Relaxed structures: Y2Si2O7

In Y2Si2O7, every Y atom was replaced by Sc or In. Each began in the structure of Y2Si2O7, and the atoms and the lattice relaxed within its symmetry.

In2Si2O7 (C2/m), held on the lattice of Y2Si2O7, relaxed in PBEsol:
{"group": "C2/m", "cell": {"a": 6.855, "b": 8.965, "c": 4.736, "beta": 101.8}, "sites": [["In", "4g", 0, 0.3105, 0], ["O", "2c", 0, 0, 0.5], ["O", "4i", 0.1142, 0.5, 0.2863], ["O", "8j", 0.2311, 0.153, 0.2134], ["Si", "4i", 0.2168, 0, 0.4072]]}
